Relaxed structures: W6AgRh17

A second Ag atom was put on Rh sites at different distances from the first, in Ag-doped WRh3. All runs used one cell of 24 atoms, in which the atoms and the lattice relaxed.

W6AgRh17 (C2), relaxed in r2SCAN:
{"group": "C2", "cell": {"a": 10.306, "b": 9.461, "c": 7.015, "beta": 96.2}, "sites": [["Ag", "2a", 0, 0.4191, 0], ["Rh", "2b", 0, 0.2502, 0.5], ["Rh", "4c", 0.0828, 0.9998, 0.6673], ["Rh", "4c", 0.0833, 0.1686, 0.1689], ["Rh", "4c", 0.084, 0.6691, 0.1698], ["Rh", "4c", 0.0844, 0.4983, 0.6621], ["Rh", "4c", 0.1666, 0.7491, 0.8342], ["Rh", "4c", 0.1674, 0.9166, 0.334], ["Rh", "4c", 0.2461, 0.9988, 0.9998], ["Rh", "4c", 0.249, 0.1678, 0.4991], ["W", "2a", 0, 0.918, 0], ["W", "2b", 0, 0.7488, 0.5], ["W", "4c", 0.1696, 0.4174, 0.3383], ["W", "4c", 0.1711, 0.2465, 0.8296]]}

W6AgRh17 (C2), relaxed in PBEsol:
{"group": "C2", "cell": {"a": 10.264, "b": 9.417, "c": 6.982, "beta": 96.29}, "sites": [["Ag", "2a", 0, 0.4186, 0], ["Rh", "2b", 0, 0.25, 0.5], ["Rh", "4c", 0.0828, 0.9999, 0.6669], ["Rh", "4c", 0.0834, 0.1681, 0.169], ["Rh", "4c", 0.0838, 0.6689, 0.1692], ["Rh", "4c", 0.0845, 0.4986, 0.6626], ["Rh", "4c", 0.1665, 0.749, 0.8342], ["Rh", "4c", 0.1673, 0.9167, 0.3338], ["Rh", "4c", 0.2465, 0.9991, 0], ["Rh", "4c", 0.2489, 0.1676, 0.4991], ["W", "2a", 0, 0.9179, 0], ["W", "2b", 0, 0.7491, 0.5], ["W", "4c", 0.1694, 0.4173, 0.3378], ["W", "4c", 0.1707, 0.247, 0.8299]]}

W3AgRh8 (P1), close pair, relaxed in r2SCAN:
24
Lattice="-2.7733 -4.7603 4.3826 5.4972 0.0186 4.3717 -2.7383 4.7366 4.3789" pbc="T T T"
Rh -0.017 -1.586 3.3
Rh -1.365 0.794 3.283
Rh 1.362 0.818 3.263
W -0.029 -3.197 5.416
Rh -1.407 -0.802 5.447
Rh 1.392 -0.789 5.44
Rh -2.794 -3.174 5.483
Rh 4.115 -0.762 5.459
W 2.713 1.517 5.527
W -2.729 1.604 5.479
Rh -0.011 1.569 5.477
Rh -1.376 3.944 5.48
W 2.823 -1.589 7.593
Rh 1.417 0.821 7.642
Rh 1.373 -3.938 7.658
W -2.787 -1.613 7.732
Ag -0.004 -1.569 7.651
Rh -4.114 0.787 7.69
Rh -1.396 0.799 7.661
Rh 2.771 3.15 7.68
W 0.012 3.172 7.662
Ag 1.343 -0.788 9.848
Rh -0.024 1.598 9.836
Rh -1.44 -0.824 9.891

W3AgRh8 (P1), close pair, relaxed in PBEsol:
24
Lattice="-2.7553 -4.7348 4.3662 5.4681 0.0156 4.3564 -2.7253 4.7139 4.3624" pbc="T T T"
Rh -0.013 -1.576 3.285
Rh -1.357 0.79 3.27
Rh 1.353 0.807 3.254
W -0.026 -3.176 5.401
Rh -1.393 -0.795 5.428
Rh 1.381 -0.787 5.423
Rh 4.096 -0.761 5.443
Rh -2.772 -3.161 5.462
W 2.702 1.516 5.501
W -2.717 1.594 5.458
Rh -0.01 1.561 5.456
Rh -1.369 3.927 5.457
Rh 1.369 -3.923 7.632
Ag -0.005 -1.566 7.624
W 2.8 -1.58 7.571
Rh -1.385 0.794 7.633
Rh 1.402 0.813 7.613
W 0.01 3.156 7.634
W -2.769 -1.6 7.697
Rh -4.095 0.784 7.659
Rh 2.75 3.135 7.651
Ag 1.342 -0.787 9.814
Rh -0.022 1.586 9.801
Rh -1.424 -0.814 9.851

W3AgRh8 (P-1), middle pair, relaxed in r2SCAN:
{"group": "P-1", "cell": {"a": 7.001, "b": 7.008, "c": 7.066, "alpha": 85.49, "beta": 85.45, "gamma": 84.74}, "sites": [["Ag", "2i", 0.2545, 0.578, 0.4181], ["Rh", "2i", 0.0758, 0.2483, 0.4146], ["Rh", "2i", 0.082, 0.7494, 0.9176], ["Rh", "2i", 0.0858, 0.9147, 0.2475], ["Rh", "2i", 0.245, 0.4186, 0.0805], ["Rh", "2i", 0.2502, 0.0806, 0.9164], ["Rh", "2i", 0.4132, 0.5888, 0.7586], ["Rh", "2i", 0.4152, 0.0849, 0.2501], ["Rh", "2i", 0.4159, 0.2409, 0.5867], ["W", "2i", 0.0889, 0.4141, 0.7604], ["W", "2i", 0.2502, 0.9251, 0.5869], ["W", "2i", 0.4211, 0.7516, 0.0784]]}

W3AgRh8 (P-1), middle pair, relaxed in PBEsol:
{"group": "P-1", "cell": {"a": 6.971, "b": 6.978, "c": 7.028, "alpha": 85.4, "beta": 85.36, "gamma": 84.75}, "sites": [["Ag", "2i", 0.2536, 0.5789, 0.4179], ["Rh", "2i", 0.0771, 0.2482, 0.4144], ["Rh", "2i", 0.0822, 0.7496, 0.9173], ["Rh", "2i", 0.0853, 0.9154, 0.2475], ["Rh", "2i", 0.2455, 0.418, 0.0807], ["Rh", "2i", 0.25, 0.0808, 0.9167], ["Rh", "2i", 0.4138, 0.5883, 0.7575], ["Rh", "2i", 0.4153, 0.0849, 0.2502], ["Rh", "2i", 0.416, 0.2419, 0.5861], ["W", "2i", 0.0884, 0.4144, 0.7593], ["W", "2i", 0.2502, 0.9243, 0.5867], ["W", "2i", 0.4206, 0.7515, 0.0789]]}

W3AgRh8 (P1), far pair, relaxed in r2SCAN:
24
Lattice="-2.7615 -4.7276 4.3799 5.5217 0.0005 4.3797 -2.7605 4.727 4.3799" pbc="T T T"
Rh 0 -1.578 3.285
Rh -1.355 0.82 3.288
Rh 1.354 0.82 3.281
W 0.004 -3.199 5.421
Rh -1.404 -0.803 5.437
Rh 1.405 -0.802 5.444
Rh -2.764 -3.161 5.469
Rh 4.117 -0.801 5.505
W -2.766 1.528 5.529
W 2.759 1.505 5.475
Rh 0.002 1.566 5.48
Rh -1.357 3.924 5.513
Rh 1.373 -3.896 7.668
W -2.761 -1.568 7.665
W 2.806 -1.555 7.662
Ag 0.002 -1.543 7.656
Rh -4.129 0.818 7.673
Rh -1.393 0.818 7.657
Rh 1.386 0.831 7.661
W -0.044 3.171 7.666
Ag 2.76 3.185 7.674
Rh 1.416 -0.819 9.849
Rh -1.415 -0.82 9.86
Rh 0 1.559 9.855

W3AgRh8 (P1), far pair, relaxed in PBEsol:
24
Lattice="-2.7448 -4.7062 4.3625 5.4904 -0.0001 4.3629 -2.745 4.7064 4.3625" pbc="T T T"
Rh 0 -1.569 3.272
Rh -1.347 0.81 3.275
Rh 1.347 0.81 3.269
W 0.004 -3.178 5.404
Rh -2.747 -3.147 5.448
Rh -1.391 -0.796 5.419
Rh 1.393 -0.795 5.425
Rh 4.098 -0.796 5.482
W -2.749 1.529 5.502
W 2.746 1.508 5.453
Rh 0.003 1.56 5.458
Rh -1.354 3.91 5.488
Rh 1.371 -3.886 7.639
W -2.745 -1.56 7.634
W 2.785 -1.55 7.633
Ag 0.001 -1.543 7.627
Rh -4.108 0.812 7.643
Rh -1.381 0.812 7.626
Rh 1.375 0.82 7.631
W -0.04 3.156 7.637
Ag 2.744 3.163 7.642
Rh -1.403 -0.81 9.82
Rh 1.403 -0.81 9.811
Rh 0 1.552 9.816
